Computed properties of Mg3LaY2Ag3 (Amm2)

Mg3LaY2Ag3 was modelled from MgLaAg (P-62m) by replacing 66.7% of the La by Y in an ordered pattern.

How was it computed?
The geometry is from r2SCAN (VASP, 450 eV cutoff) under symmetry constraints. Single-point runs followed with the hybrid HSE06 (VASP). Values from PBEsol (VASP) and the machine-learned potential PET-OMat-S follow a separate relaxation.

Computing times, on virtual CPUs of a shared Intel Xeon server
Method | k-points | One run
r2SCAN (VASP) | 4×4×7 | not given
r2SCAN (GPAW) | 4×4×7 | 16 min on 8 CPUs
PBEsol (VASP) | 4×4×7 | not given
LAK (VASP) | 4×4×7 | not given
HSE06 (VASP) | 4×4×8 | not given
HSE12 (VASP) | 4×4×8 | not given
PET-OMat-S | n/a | under 1 s on 1 CPU
One run is the wall time to compute the 9-atom cell from scratch, at fixed geometry with those k-points, plus any analysis of its bands, orbitals and charges, which differs between methods. HSE06 (VASP) takes its exact exchange from every second k-point along each axis. HSE12 (VASP) takes its exact exchange from every second k-point along each axis.

HSE06 tends to make a metal's bands too wide and its moments too large, so a GGA is often nearer to measurement. The density of states is a broadened average over interpolated bands, and can be 20% or more from the value at the Fermi level itself.

What does the calculation predict?
Property | r2SCAN | HSE06 | PBEsol | PET-OMat-S
Formation energy (eV/atom) | −0.288 | n/a | −0.276 | −0.283
Volume per atom (Å³) | 24.35 | n/a | 23.53 | 24.60
Bulk modulus (GPa) | n/a | n/a | n/a | 50
Density of states within 0.4 eV of E_F (states/eV per atom) | 0.80 | 0.65 | 0.85 | n/a

It has no band gap in r2SCAN. It has none in HSE06 or HSE12 either.

What is known of its stability?
At 0 K, PET-OMat-S finds no imaginary vibration in a supercell of 18 atoms. Its r2SCAN energy of mixing from MgLaAg and MgYAg in the P-62m structure is +7 meV/atom.

Where are the atoms?
The crystal is orthorhombic (Amm2). Its primitive cell in extended XYZ format, in Å:
9
Lattice="7.9561 0 0 -3.9781 6.8493 0 0 0 4.0218" pbc="T T T"
Mg -0.943 1.719 2.011
Mg 1.905 0 2.011
Mg 3.035 5.13 2.011
Ag 0.027 0 0
Ag 3.957 2.354 2.011
Ag -0.021 4.496 2.011
Y -2.335 4.03 0
Y 1.643 2.82 0
La 4.667 0 0